Relaxed structures: BP

One point defect at a time was put into BP: B vacancy; P-on-B antisite; Cu interstitial. The perfect cell has 36 atoms. Its lattice was held, and the atoms relaxed.

A neutral B vacancy in BP (P63mc), 36-atom cell, spin-polarized, relaxed in PBE (VASP):
{"group": "R3m", "cell": {"a": 9.594, "c": 15.911}, "sites": [["B", "3a", 0, 0, 0.3896], ["B", "3a", 0, 0, 0.7228], ["B", "9b", 0.2205, 0.1103, 0.2226], ["B", "9b", 0.2214, 0.4428, 0.5557], ["B", "9b", 0.2222, 0.1111, 0.5559], ["B", "18c", 0.0005, 0.3312, 0.0562], ["P", "3a", 0, 0, 0.1796], ["P", "3a", 0, 0, 0.514], ["P", "3a", 0, 0, 0.847], ["P", "9b", 0.2209, 0.4418, 0.6787], ["P", "9b", 0.2216, 0.1108, 0.6801], ["P", "9b", 0.222, 0.111, 0.3474], ["P", "18c", 0.001, 0.3342, 0.8472]]}

A neutral P-on-B antisite in BP (P63mc), 36-atom cell, relaxed in PBE (VASP):
{"group": "R3m", "cell": {"a": 9.594, "c": 15.911}, "sites": [["B", "3a", 0, 0, 0.3885], ["B", "3a", 0, 0, 0.7237], ["B", "9b", 0.2204, 0.4408, 0.8898], ["B", "9b", 0.2207, 0.4415, 0.5544], ["B", "9b", 0.2218, 0.1109, 0.5557], ["B", "18c", 0.0006, 0.336, 0.0562], ["P", "3a", 0, 0, 0.0544], ["P", "3a", 0, 0, 0.1899], ["P", "3a", 0, 0, 0.5135], ["P", "3a", 0, 0, 0.8492], ["P", "9b", 0.2091, 0.4182, 0.6766], ["P", "9b", 0.2212, 0.1106, 0.6804], ["P", "9b", 0.2215, 0.443, 0.0141], ["P", "18c", 0.0007, 0.3334, 0.1801]]}

A neutral Cu interstitial in BP (P63mc), 36-atom cell, spin-polarized, relaxed in PBE (VASP):
{"group": "R3m", "cell": {"a": 9.594, "c": 15.911}, "sites": [["B", "9b", 0.1084, 0.2169, 0.0006], ["B", "9b", 0.1088, 0.5544, 0.0019], ["B", "9b", 0.1108, 0.2216, 0.6668], ["B", "9b", 0.2179, 0.4358, 0.8324], ["B", "9b", 0.2202, 0.1101, 0.5009], ["B", "9b", 0.222, 0.111, 0.8342], ["Cu", "3a", 0, 0, 0.2124], ["P", "9b", 0.1043, 0.5522, 0.7897], ["P", "9b", 0.109, 0.2179, 0.7911], ["P", "9b", 0.1103, 0.5552, 0.1261], ["P", "9b", 0.219, 0.4381, 0.9614], ["P", "9b", 0.222, 0.111, 0.6253], ["P", "9b", 0.2221, 0.4442, 0.6252]]}
